Relaxed structures: Pb6SSe2Te3

In Pb6SSe2Te3, one Pb atom in 18 (site 1 of 6) was replaced by Ga, In or Sb. All runs used one cell of 36 atoms, in which the atoms and the lattice relaxed.

Ga substituting for Pb (site 1 of 6) in Pb6SSe2Te3 (P3m1), 1 in 18, relaxed in r2SCAN:
{"group": "P31m", "cell": {"a": 7.743, "c": 21.833}, "sites": [["Ga", "1a", 0, 0, 0.9795], ["Pb", "1a", 0, 0, 0.4929], ["Pb", "2b", "1/3", "2/3", 0.0022], ["Pb", "2b", "1/3", "2/3", 0.4939], ["Pb", "3c", 0, 0.33, 0.8538], ["Pb", "3c", 0, 0.3304, 0.3136], ["Pb", "3c", 0, 0.6622, 0.6733], ["Pb", "3c", 0, 0.6649, 0.1544], ["S", "3c", 0, 0.7099, 0.9343], ["Se", "1a", 0, 0, 0.2422], ["Se", "2b", "1/3", "2/3", 0.238], ["Se", "3c", 0, 0.3463, 0.0796], ["Te", "1a", 0, 0, 0.7702], ["Te", "2b", "1/3", "2/3", 0.766], ["Te", "3c", 0, 0.3337, 0.5877], ["Te", "3c", 0, 0.6671, 0.4082]]}

Ga substituting for Pb (site 1 of 6) in Pb6SSe2Te3 (P3m1), 1 in 18, relaxed in PBEsol:
{"group": "P31m", "cell": {"a": 7.613, "c": 21.463}, "sites": [["Ga", "1a", 0, 0, 0.9918], ["Pb", "1a", 0, 0, 0.4946], ["Pb", "2b", "1/3", "2/3", 0.0003], ["Pb", "2b", "1/3", "2/3", 0.4951], ["Pb", "3c", 0, 0.3307, 0.3135], ["Pb", "3c", 0, 0.3336, 0.8576], ["Pb", "3c", 0, 0.6624, 0.1537], ["Pb", "3c", 0, 0.6654, 0.676], ["S", "3c", 0, 0.6995, 0.9334], ["Se", "1a", 0, 0, 0.2361], ["Se", "2b", "1/3", "2/3", 0.2368], ["Se", "3c", 0, 0.3261, 0.0759], ["Te", "1a", 0, 0, 0.7702], ["Te", "2b", "1/3", "2/3", 0.7664], ["Te", "3c", 0, 0.3338, 0.587], ["Te", "3c", 0, 0.6664, 0.4063]]}

Ga substituting for Pb (site 1 of 6) in Pb6SSe2Te3 (P3m1), 1 in 18, relaxed in r2SCAN+rVV10:
{"group": "P31m", "cell": {"a": 7.683, "c": 21.614}, "sites": [["Ga", "1a", 0, 0, 0.9851], ["Pb", "1a", 0, 0, 0.4937], ["Pb", "2b", "1/3", "2/3", 0.0012], ["Pb", "2b", "1/3", "2/3", 0.4945], ["Pb", "3c", 0, 0.3311, 0.3134], ["Pb", "3c", 0, 0.3313, 0.8559], ["Pb", "3c", 0, 0.6633, 0.6747], ["Pb", "3c", 0, 0.6646, 0.154], ["S", "3c", 0, 0.7073, 0.9343], ["Se", "1a", 0, 0, 0.2391], ["Se", "2b", "1/3", "2/3", 0.2371], ["Se", "3c", 0, 0.3379, 0.0778], ["Te", "1a", 0, 0, 0.7706], ["Te", "2b", "1/3", "2/3", 0.7663], ["Te", "3c", 0, 0.3337, 0.5873], ["Te", "3c", 0, 0.6669, 0.4071]]}

In substituting for Pb (site 1 of 6) in Pb6SSe2Te3 (P3m1), 1 in 18, spin-polarized, relaxed in r2SCAN:
{"group": "P31m", "cell": {"a": 7.739, "c": 21.791}, "sites": [["In", "1a", 0, 0, 0.0027], ["Pb", "1a", 0, 0, 0.5052], ["Pb", "2b", "1/3", "2/3", 0.5043], ["Pb", "2b", "1/3", "2/3", 0.9992], ["Pb", "3c", 0, 0.3366, 0.8434], ["Pb", "3c", 0, 0.3368, 0.3249], ["Pb", "3c", 0, 0.669, 0.6845], ["Pb", "3c", 0, 0.6707, 0.1447], ["S", "3c", 0, 0.3133, 0.0704], ["Se", "1a", 0, 0, 0.762], ["Se", "2b", "1/3", "2/3", 0.7629], ["Se", "3c", 0, 0.6673, 0.9222], ["Te", "1a", 0, 0, 0.2332], ["Te", "2b", "1/3", "2/3", 0.2352], ["Te", "3c", 0, 0.3332, 0.5936], ["Te", "3c", 0, 0.6667, 0.4141]]}

In substituting for Pb (site 1 of 6) in Pb6SSe2Te3 (P3m1), 1 in 18, spin-polarized, relaxed in PBEsol (doubtful):
{"group": "P31m", "cell": {"a": 7.649, "c": 21.383}, "sites": [["In", "1a", 0, 0, 0.9999], ["Pb", "1a", 0, 0, 0.5041], ["Pb", "2b", "1/3", "2/3", 0.5041], ["Pb", "2b", "1/3", "2/3", 0.9992], ["Pb", "3c", 0, 0.334, 0.3237], ["Pb", "3c", 0, 0.3367, 0.843], ["Pb", "3c", 0, 0.667, 0.1428], ["Pb", "3c", 0, 0.6689, 0.6847], ["S", "3c", 0, 0.3122, 0.0701], ["Se", "1a", 0, 0, 0.7657], ["Se", "2b", "1/3", "2/3", 0.764], ["Se", "3c", 0, 0.6764, 0.9246], ["Te", "1a", 0, 0, 0.2323], ["Te", "2b", "1/3", "2/3", 0.2347], ["Te", "3c", 0, 0.3336, 0.5948], ["Te", "3c", 0, 0.6659, 0.4144]]}

In substituting for Pb (site 1 of 6) in Pb6SSe2Te3 (P3m1), 1 in 18, spin-polarized, relaxed in r2SCAN+rVV10:
{"group": "P31m", "cell": {"a": 7.687, "c": 21.631}, "sites": [["In", "1a", 0, 0, 0.0014], ["Pb", "1a", 0, 0, 0.5046], ["Pb", "2b", "1/3", "2/3", 0.5042], ["Pb", "2b", "1/3", "2/3", 0.9997], ["Pb", "3c", 0, 0.3348, 0.3243], ["Pb", "3c", 0, 0.336, 0.8435], ["Pb", "3c", 0, 0.6678, 0.1439], ["Pb", "3c", 0, 0.6681, 0.6846], ["S", "3c", 0, 0.3164, 0.0706], ["Se", "1a", 0, 0, 0.7632], ["Se", "2b", "1/3", "2/3", 0.7632], ["Se", "3c", 0, 0.6714, 0.923], ["Te", "1a", 0, 0, 0.2331], ["Te", "2b", "1/3", "2/3", 0.2349], ["Te", "3c", 0, 0.3333, 0.5939], ["Te", "3c", 0, 0.6665, 0.4141]]}

Sb substituting for Pb (site 1 of 6) in Pb6SSe2Te3 (P3m1), 1 in 18, relaxed in r2SCAN:
{"group": "P31m", "cell": {"a": 7.751, "c": 22.0}, "sites": [["Pb", "1a", 0, 0, 0.4926], ["Pb", "2b", "1/3", "2/3", 0.0047], ["Pb", "2b", "1/3", "2/3", 0.4937], ["Pb", "3c", 0, 0.3285, 0.8509], ["Pb", "3c", 0, 0.331, 0.3151], ["Pb", "3c", 0, 0.6614, 0.6716], ["Pb", "3c", 0, 0.6663, 0.158], ["S", "3c", 0, 0.7147, 0.9334], ["Sb", "1a", 0, 0, 0.9928], ["Se", "1a", 0, 0, 0.2412], ["Se", "2b", "1/3", "2/3", 0.237], ["Se", "3c", 0, 0.349, 0.0798], ["Te", "1a", 0, 0, 0.768], ["Te", "2b", "1/3", "2/3", 0.765], ["Te", "3c", 0, 0.3326, 0.5861], ["Te", "3c", 0, 0.6668, 0.4069]]}

Sb substituting for Pb (site 1 of 6) in Pb6SSe2Te3 (P3m1), 1 in 18, relaxed in PBEsol:
{"group": "P31m", "cell": {"a": 7.629, "c": 21.603}, "sites": [["Pb", "1a", 0, 0, 0.5053], ["Pb", "2b", "1/3", "2/3", 0.505], ["Pb", "2b", "1/3", "2/3", 0.9992], ["Pb", "3c", 0, 0.334, 0.8429], ["Pb", "3c", 0, 0.3345, 0.3257], ["Pb", "3c", 0, 0.6659, 0.1456], ["Pb", "3c", 0, 0.6673, 0.6848], ["S", "3c", 0, 0.2997, 0.0677], ["Sb", "1a", 0, 0, 0.002], ["Se", "1a", 0, 0, 0.7634], ["Se", "2b", "1/3", "2/3", 0.7636], ["Se", "3c", 0, 0.6701, 0.9234], ["Te", "1a", 0, 0, 0.2313], ["Te", "2b", "1/3", "2/3", 0.2345], ["Te", "3c", 0, 0.3334, 0.5939], ["Te", "3c", 0, 0.6667, 0.4139]]}

Sb substituting for Pb (site 1 of 6) in Pb6SSe2Te3 (P3m1), 1 in 18, relaxed in r2SCAN+rVV10:
{"group": "P31m", "cell": {"a": 7.709, "c": 21.681}, "sites": [["Pb", "1a", 0, 0, 0.5061], ["Pb", "2b", "1/3", "2/3", 0.506], ["Pb", "2b", "1/3", "2/3", 0.9977], ["Pb", "3c", 0, 0.3331, 0.8432], ["Pb", "3c", 0, 0.3355, 0.3266], ["Pb", "3c", 0, 0.6676, 0.6854], ["Pb", "3c", 0, 0.6676, 0.1466], ["S", "3c", 0, 0.2903, 0.0665], ["Sb", "1a", 0, 0, 0.0042], ["Se", "1a", 0, 0, 0.7615], ["Se", "2b", "1/3", "2/3", 0.7637], ["Se", "3c", 0, 0.6588, 0.9219], ["Te", "1a", 0, 0, 0.2311], ["Te", "2b", "1/3", "2/3", 0.2344], ["Te", "3c", 0, 0.3333, 0.5938], ["Te", "3c", 0, 0.6668, 0.4138]]}
